Relaxed structures: Cu2CdSnO4

Biaxial strain was applied to Cu2CdSnO4 in the (001) plane. Positive strain is tensile. Indices refer to the conventional cell of the ordered crystal (C2/m). The atoms and the rest of the lattice relaxed, so that the only stress is the imposed one.

Cu2CdSnO4 (C2/m), relaxed in r2SCAN (VASP):
{"group": "C2/m", "cell": {"a": 11.794, "b": 3.258, "c": 5.923, "beta": 100.28}, "sites": [["Cd", "2b", 0, 0.5, 0], ["Cu", "4i", 0.2471, 0, 0.3003], ["O", "4i", 0.0891, 0, 0.2347], ["O", "4i", 0.0943, 0.5, 0.6697], ["Sn", "2c", 0, 0, 0.5]]}

Cu2CdSnO4 (C2/m), -1.5% biaxial strain in the (001) plane, relaxed in r2SCAN (VASP):
{"group": "C2/m", "cell": {"a": 11.618, "b": 3.21, "c": 5.982, "beta": 98.2}, "sites": [["Cd", "2b", 0, 0.5, 0], ["Cu", "4i", 0.247, 0, 0.2969], ["O", "4i", 0.0891, 0, 0.2297], ["O", "4i", 0.0937, 0.5, 0.6646], ["Sn", "2c", 0, 0, 0.5]]}

Cu2CdSnO4 (C2/m), -1.5% biaxial strain in the (001) plane, relaxed in PBEsol (VASP):
{"group": "C2/m", "cell": {"a": 11.588, "b": 3.209, "c": 5.977, "beta": 98.62}, "sites": [["Cd", "2b", 0, 0.5, 0], ["Cu", "4i", 0.2467, 0, 0.3021], ["O", "4i", 0.089, 0, 0.2289], ["O", "4i", 0.0945, 0.5, 0.6675], ["Sn", "2c", 0, 0, 0.5]]}

Cu2CdSnO4 (C2/m), -0.75% biaxial strain in the (001) plane, relaxed in r2SCAN (VASP):
{"group": "C2/m", "cell": {"a": 11.704, "b": 3.234, "c": 5.953, "beta": 99.29}, "sites": [["Cd", "2b", 0, 0.5, 0], ["Cu", "4i", 0.2471, 0, 0.2989], ["O", "4i", 0.089, 0, 0.2323], ["O", "4i", 0.094, 0.5, 0.6673], ["Sn", "2c", 0, 0, 0.5]]}

Cu2CdSnO4 (C2/m), -0.75% biaxial strain in the (001) plane, relaxed in PBEsol (VASP):
{"group": "C2/m", "cell": {"a": 11.675, "b": 3.234, "c": 5.945, "beta": 99.59}, "sites": [["Cd", "2b", 0, 0.5, 0], ["Cu", "4i", 0.2468, 0, 0.3034], ["O", "4i", 0.0891, 0, 0.2312], ["O", "4i", 0.0947, 0.5, 0.6698], ["Sn", "2c", 0, 0, 0.5]]}

Cu2CdSnO4 (C2/m), +0.75% biaxial strain in the (001) plane, relaxed in r2SCAN (VASP):
{"group": "C2/m", "cell": {"a": 11.88, "b": 3.283, "c": 5.892, "beta": 101.17}, "sites": [["Cd", "2b", 0, 0.5, 0], ["Cu", "4i", 0.2472, 0, 0.3023], ["O", "4i", 0.0892, 0, 0.2367], ["O", "4i", 0.0946, 0.5, 0.6717], ["Sn", "2c", 0, 0, 0.5]]}

Cu2CdSnO4 (C2/m), +0.75% biaxial strain in the (001) plane, relaxed in PBEsol (VASP):
{"group": "C2/m", "cell": {"a": 11.852, "b": 3.283, "c": 5.879, "beta": 101.34}, "sites": [["Cd", "2b", 0, 0.5, 0], ["Cu", "4i", 0.2473, 0, 0.3058], ["O", "4i", 0.0895, 0, 0.2351], ["O", "4i", 0.0953, 0.5, 0.6739], ["Sn", "2c", 0, 0, 0.5]]}

Cu2CdSnO4 (C2/m), +1.5% biaxial strain in the (001) plane, relaxed in r2SCAN (VASP):
{"group": "C2/m", "cell": {"a": 11.969, "b": 3.307, "c": 5.86, "beta": 101.96}, "sites": [["Cd", "2b", 0, 0.5, 0], ["Cu", "4i", 0.2474, 0, 0.3038], ["O", "4i", 0.0894, 0, 0.2384], ["O", "4i", 0.0949, 0.5, 0.6736], ["Sn", "2c", 0, 0, 0.5]]}

Cu2CdSnO4 (C2/m), +1.5% biaxial strain in the (001) plane, relaxed in PBEsol (VASP):
{"group": "C2/m", "cell": {"a": 11.941, "b": 3.307, "c": 5.848, "beta": 102.17}, "sites": [["Cd", "2b", 0, 0.5, 0], ["Cu", "4i", 0.2475, 0, 0.3073], ["O", "4i", 0.0898, 0, 0.237], ["O", "4i", 0.0957, 0.5, 0.6758], ["Sn", "2c", 0, 0, 0.5]]}

Cu2CdSnO4 (C2/m), +1.5% biaxial strain in the (001) plane, other dimensions held, relaxed in r2SCAN (VASP):
{"group": "C2/m", "cell": {"a": 11.969, "b": 3.307, "c": 5.925, "beta": 100.4}, "sites": [["Cd", "2b", 0, 0.5, 0], ["Cu", "4i", 0.2472, 0, 0.3043], ["O", "4i", 0.0893, 0, 0.2354], ["O", "4i", 0.0946, 0.5, 0.6681], ["Sn", "2c", 0, 0, 0.5]]}

Cu2CdSnO4 (C2/m), +1.5% biaxial strain in the (001) plane, other dimensions held, relaxed in PBEsol (VASP):
{"group": "C2/m", "cell": {"a": 11.94, "b": 3.307, "c": 5.916, "beta": 100.66}, "sites": [["Cd", "2b", 0, 0.5, 0], ["Cu", "4i", 0.2472, 0, 0.3079], ["O", "4i", 0.0897, 0, 0.234], ["O", "4i", 0.0954, 0.5, 0.6704], ["Sn", "2c", 0, 0, 0.5]]}
